Relaxed structures: GeSi5

Biaxial strain was applied to GeSi5 in the (001) plane. Positive strain is tensile. Indices refer to the conventional cell of the ordered crystal (Cm). The atoms and the rest of the lattice relaxed, so that the only stress is the imposed one.

GeSi5 (Cm), -1.2% biaxial strain in the (001) plane, relaxed in r2SCAN (VASP):
{"group": "Cm", "cell": {"a": 10.656, "b": 3.808, "c": 12.797, "beta": 90.61}, "sites": [["Ge", "2a", 0.032, 0, 0.5913], ["Ge", "2a", 0.2406, 0, 0.9446], ["Si", "2a", 0.023, 0, 0.9114], ["Si", "2a", 0.0713, 0.5, 0.1581], ["Si", "2a", 0.0717, 0.5, 0.3417], ["Si", "2a", 0.2475, 0, 0.5522], ["Si", "2a", 0.2565, 0.5, 0.058], ["Si", "2a", 0.2589, 0.5, 0.4433], ["Si", "2a", 0.4274, 0, 0.8418], ["Si", "2a", 0.4287, 0, 0.6588], ["Si", "2a", 0.4705, 0.5, 0.0915], ["Si", "2a", 0.4718, 0.5, 0.4073]]}

GeSi5 (Cm), -1.2% biaxial strain in the (001) plane, relaxed in PBEsol (Quantum ESPRESSO):
{"group": "Cm", "cell": {"a": 10.64, "b": 3.804, "c": 12.787, "beta": 90.61}, "sites": [["Ge", "2a", 0.0321, 0, 0.5911], ["Ge", "2a", 0.241, 0, 0.9447], ["Si", "2a", 0.0231, 0, 0.9118], ["Si", "2a", 0.0713, 0.5, 0.1581], ["Si", "2a", 0.0715, 0.5, 0.3417], ["Si", "2a", 0.2478, 0, 0.5519], ["Si", "2a", 0.2562, 0.5, 0.0579], ["Si", "2a", 0.2586, 0.5, 0.4432], ["Si", "2a", 0.4276, 0, 0.8418], ["Si", "2a", 0.4288, 0, 0.6588], ["Si", "2a", 0.4704, 0.5, 0.0917], ["Si", "2a", 0.4717, 0.5, 0.4073]]}

GeSi5 (Cm), +1.2% biaxial strain in the (001) plane, relaxed in r2SCAN (VASP):
{"group": "Cm", "cell": {"a": 10.915, "b": 3.901, "c": 12.645, "beta": 90.63}, "sites": [["Ge", "2a", 0.0323, 0, 0.5919], ["Ge", "2a", 0.2404, 0, 0.9448], ["Si", "2a", 0.0237, 0, 0.9107], ["Si", "2a", 0.0706, 0.5, 0.1567], ["Si", "2a", 0.0708, 0.5, 0.3431], ["Si", "2a", 0.247, 0, 0.5521], ["Si", "2a", 0.257, 0.5, 0.0581], ["Si", "2a", 0.2592, 0.5, 0.4434], ["Si", "2a", 0.4283, 0, 0.8432], ["Si", "2a", 0.4294, 0, 0.6574], ["Si", "2a", 0.4701, 0.5, 0.0921], ["Si", "2a", 0.4712, 0.5, 0.4065]]}

GeSi5 (Cm), +1.2% biaxial strain in the (001) plane, relaxed in PBEsol (Quantum ESPRESSO):
{"group": "Cm", "cell": {"a": 10.899, "b": 3.897, "c": 12.612, "beta": 90.63}, "sites": [["Ge", "2a", 0.0323, 0, 0.5918], ["Ge", "2a", 0.2407, 0, 0.945], ["Si", "2a", 0.0239, 0, 0.9108], ["Si", "2a", 0.0706, 0.5, 0.1565], ["Si", "2a", 0.0707, 0.5, 0.3433], ["Si", "2a", 0.2472, 0, 0.5519], ["Si", "2a", 0.2569, 0.5, 0.0581], ["Si", "2a", 0.2589, 0.5, 0.4433], ["Si", "2a", 0.4284, 0, 0.8434], ["Si", "2a", 0.4295, 0, 0.6572], ["Si", "2a", 0.47, 0.5, 0.0925], ["Si", "2a", 0.4709, 0.5, 0.4062]]}

GeSi5 (Cm), +2.4% biaxial strain in the (001) plane, relaxed in r2SCAN (VASP):
{"group": "Cm", "cell": {"a": 11.044, "b": 3.947, "c": 12.579, "beta": 90.64}, "sites": [["Ge", "2a", 0.0325, 0, 0.5922], ["Ge", "2a", 0.2401, 0, 0.9449], ["Si", "2a", 0.0237, 0, 0.9103], ["Si", "2a", 0.0702, 0.5, 0.156], ["Si", "2a", 0.0705, 0.5, 0.3437], ["Si", "2a", 0.247, 0, 0.5521], ["Si", "2a", 0.2571, 0.5, 0.058], ["Si", "2a", 0.2594, 0.5, 0.4435], ["Si", "2a", 0.4285, 0, 0.8438], ["Si", "2a", 0.4299, 0, 0.6568], ["Si", "2a", 0.4699, 0.5, 0.0924], ["Si", "2a", 0.4711, 0.5, 0.4062]]}

GeSi5 (Cm), +2.4% biaxial strain in the (001) plane, relaxed in PBEsol (Quantum ESPRESSO):
{"group": "Cm", "cell": {"a": 11.028, "b": 3.943, "c": 12.535, "beta": 90.64}, "sites": [["Ge", "2a", 0.0325, 0, 0.5921], ["Ge", "2a", 0.2406, 0, 0.9452], ["Si", "2a", 0.0241, 0, 0.9104], ["Si", "2a", 0.0702, 0.5, 0.344], ["Si", "2a", 0.0703, 0.5, 0.1558], ["Si", "2a", 0.2471, 0, 0.5518], ["Si", "2a", 0.2571, 0.5, 0.0582], ["Si", "2a", 0.259, 0.5, 0.4434], ["Si", "2a", 0.4288, 0, 0.8441], ["Si", "2a", 0.4299, 0, 0.6565], ["Si", "2a", 0.4698, 0.5, 0.0929], ["Si", "2a", 0.4706, 0.5, 0.4057]]}

GeSi5 (Cm), +2.4% biaxial strain in the (001) plane, other dimensions held, relaxed in r2SCAN (VASP):
{"group": "Cm", "cell": {"a": 11.044, "b": 3.947, "c": 12.718, "beta": 90.64}, "sites": [["Ge", "2a", 0.032, 0, 0.5916], ["Ge", "2a", 0.2403, 0, 0.9453], ["Si", "2a", 0.0236, 0, 0.9108], ["Si", "2a", 0.0705, 0.5, 0.1563], ["Si", "2a", 0.0705, 0.5, 0.3434], ["Si", "2a", 0.2469, 0, 0.5519], ["Si", "2a", 0.2572, 0.5, 0.0578], ["Si", "2a", 0.2593, 0.5, 0.4438], ["Si", "2a", 0.4285, 0, 0.8435], ["Si", "2a", 0.4296, 0, 0.6571], ["Si", "2a", 0.4703, 0.5, 0.0918], ["Si", "2a", 0.4713, 0.5, 0.4067]]}

GeSi5 (Cm), +2.4% biaxial strain in the (001) plane, other dimensions held, relaxed in PBEsol (Quantum ESPRESSO):
{"group": "Cm", "cell": {"a": 11.028, "b": 3.943, "c": 12.699, "beta": 90.72}, "sites": [["Ge", "2a", 0.0319, 0, 0.5914], ["Ge", "2a", 0.2408, 0, 0.9456], ["Si", "2a", 0.0238, 0, 0.911], ["Si", "2a", 0.0702, 0.5, 0.3436], ["Si", "2a", 0.0708, 0.5, 0.1562], ["Si", "2a", 0.247, 0, 0.5517], ["Si", "2a", 0.2573, 0.5, 0.0579], ["Si", "2a", 0.2588, 0.5, 0.4438], ["Si", "2a", 0.4286, 0, 0.8437], ["Si", "2a", 0.4296, 0, 0.6569], ["Si", "2a", 0.4705, 0.5, 0.0921], ["Si", "2a", 0.4708, 0.5, 0.4063]]}
